Relaxed structures: CuAlSSe

The S and Se atoms of CuAlSSe were arranged in different patterns on the sites that they share. All patterns used one cell of 16 atoms with 8 of these sites, and the atoms and the lattice relaxed.

CuAlSSe (C2), relaxed in HSE06 (VASP):
{"group": "C2", "cell": {"a": 7.756, "b": 10.754, "c": 5.471, "beta": 134.82}, "sites": [["Al", "2a", 0, 0.1297, 0], ["Al", "2b", 0, 0.3702, 0.5], ["Cu", "2a", 0, 0.6384, 0], ["Cu", "2b", 0, 0.8618, 0.5], ["S", "4c", 0.2334, 0.25, 0.4833], ["Se", "4c", 0.2499, 0.5, 0.9976]]}

CuAlSSe (started in C2), relaxed in PBEsol (Quantum ESPRESSO) (doubtful: it relaxed to a cell whose proportions differ from the given one's by over 8%):
{"group": "I2_12_12_1", "cell": {"a": 5.393, "b": 5.401, "c": 10.748}, "sites": [["Al", "4c", 0, 0.25, 0.6298], ["Cu", "4c", 0, 0.25, 0.1396], ["S", "4a", 0.2438, 0, 0.75], ["Se", "4b", 0.25, 0.4926, 0]]}

CuAlSSe (C2), relaxed in r2SCAN (VASP):
{"group": "C2", "cell": {"a": 7.691, "b": 10.759, "c": 5.432, "beta": 134.93}, "sites": [["Al", "2a", 0, 0.1296, 0], ["Al", "2b", 0, 0.3702, 0.5], ["Cu", "2a", 0, 0.6398, 0], ["Cu", "2b", 0, 0.8604, 0.5], ["S", "4c", 0.2379, 0.25, 0.4879], ["Se", "4c", 0.2499, 0.5, 0.0019]]}

CuAlSSe (Cc), P1 order with 67% unlike pairs, relaxed in HSE06 (VASP):
{"group": "Cc", "cell": {"a": 7.756, "b": 7.762, "c": 6.59, "beta": 125.47}, "sites": [["Al", "4a", 0.2414, 0.3813, 0.25], ["Cu", "4a", 0.2608, 0.1391, 0.75], ["S", "4a", 0.1283, 0.3826, 0.4997], ["Se", "4a", 0.1196, 0.1269, 0.0004]]}

CuAlSSe (Cc), P1 order with 67% unlike pairs, relaxed in PBEsol (Quantum ESPRESSO) (doubtful: it relaxed to a cell whose proportions differ from the given one's by over 8%):
{"group": "Cc", "cell": {"a": 7.637, "b": 7.638, "c": 6.559, "beta": 125.13}, "sites": [["Al", "4a", 0.2405, 0.3812, 0.25], ["Cu", "4a", 0.262, 0.1407, 0.7502], ["S", "4a", 0.1232, 0.3776, 0.4997], ["Se", "4a", 0.1243, 0.1218, 0.0001]]}

CuAlSSe (Cc), P1 order with 67% unlike pairs, relaxed in r2SCAN (VASP):
{"group": "Cc", "cell": {"a": 7.696, "b": 7.696, "c": 6.581, "beta": 125.3}, "sites": [["Al", "4a", 0.2406, 0.3815, 0.25], ["Cu", "4a", 0.2619, 0.1391, 0.7501], ["S", "4a", 0.1262, 0.38, 0.5001], ["Se", "4a", 0.1212, 0.1251, 0.9998]]}

CuAlSSe (P1), P1 order with 58% unlike pairs, relaxed in HSE06 (VASP):
16
Lattice="2.7561 5.369 2.7287 -2.7372 5.3702 -2.7501 -5.4963 -0.0202 5.4818" pbc="T T T"
Se -1.372 5.379 -0.033
Al 0.021 9.327 1.343
Al -2.737 1.401 1.364
Cu -0.078 3.935 1.434
Cu -5.395 3.963 1.434
Cu -2.795 6.785 1.434
Se 1.38 5.36 2.746
S -1.273 8.055 2.729
S -1.459 2.663 2.754
S -4.084 5.367 2.786
Al -2.735 4.03 4.032
Al -5.408 6.68 4.087
Se -1.332 5.343 5.432
S -4.177 8.052 5.429
Se -4.074 2.66 5.454
Cu -2.807 6.751 6.737

CuAlSSe (P1), P1 order with 58% unlike pairs, relaxed in PBEsol (Quantum ESPRESSO) (doubtful: it relaxed to a cell whose proportions differ from the given one's by over 8%):
16
Lattice="2.705 5.3654 2.6927 -2.6928 5.3685 -2.7111 -5.3985 -0.0155 5.4045" pbc="T T T"
Se -1.357 5.385 0.018
Al -2.689 1.404 1.348
Al 0.013 9.324 1.325
Cu -0.095 3.927 1.419
Cu -5.283 3.959 1.426
Cu -2.75 6.793 1.43
S -1.378 2.652 2.729
S -4.008 5.365 2.692
Se 1.348 5.359 2.657
S -1.312 8.052 2.697
Al -2.683 4.029 3.975
Al -5.31 6.681 4.022
S -4.055 8.063 5.342
Se -4.059 2.661 5.376
Se -1.302 5.335 5.413
Cu -2.773 6.756 6.623

CuAlSSe (P1), P1 order with 58% unlike pairs, relaxed in r2SCAN (VASP):
16
Lattice="2.7295 5.3721 2.7119 -2.7162 5.3738 -2.7285 -5.4455 -0.0151 5.4402" pbc="T T T"
Se -1.366 5.383 -0.01
Al 0.013 9.333 1.336
Al -2.712 1.406 1.36
Cu -0.082 3.935 1.427
Cu -5.333 3.96 1.431
Cu -2.771 6.798 1.432
S -1.419 2.664 2.74
S -4.046 5.372 2.741
Se 1.362 5.367 2.708
S -1.291 8.059 2.715
Al -2.708 4.036 4.003
Al -5.361 6.688 4.053
Se -4.062 2.665 5.412
Se -1.319 5.346 5.421
S -4.121 8.066 5.384
Cu -2.794 6.768 6.675

CuAlSSe (Pc), P1 order with 50% unlike pairs, relaxed in PBEsol (Quantum ESPRESSO) (doubtful: it relaxed to a cell whose proportions differ from the given one's by over 8%):
{"group": "Pc", "cell": {"a": 6.584, "b": 7.646, "c": 6.581, "beta": 109.17}, "sites": [["Al", "2a", 0.5045, 0.3669, 0.2453], ["Al", "2a", 0.9955, 0.1185, 0.2546], ["Cu", "2a", 0.0079, 0.3569, 0.7374], ["Cu", "2a", 0.4927, 0.109, 0.7621], ["S", "2a", 0.1262, 0.1145, 0.6216], ["S", "2a", 0.628, 0.1217, 0.1287], ["Se", "2a", 0.1207, 0.3742, 0.1209], ["Se", "2a", 0.6245, 0.3664, 0.6294]]}

CuAlSSe (Pc), P1 order with 50% unlike pairs, relaxed in r2SCAN (VASP):
{"group": "Pc", "cell": {"a": 6.606, "b": 7.705, "c": 6.603, "beta": 108.8}, "sites": [["Al", "2a", 0.505, 0.3668, 0.2462], ["Al", "2a", 0.995, 0.1182, 0.2535], ["Cu", "2a", 0.0088, 0.3578, 0.7378], ["Cu", "2a", 0.4918, 0.111, 0.7617], ["S", "2a", 0.122, 0.1127, 0.6179], ["S", "2a", 0.6303, 0.1241, 0.1319], ["Se", "2a", 0.1241, 0.371, 0.1238], ["Se", "2a", 0.623, 0.3701, 0.6272]]}
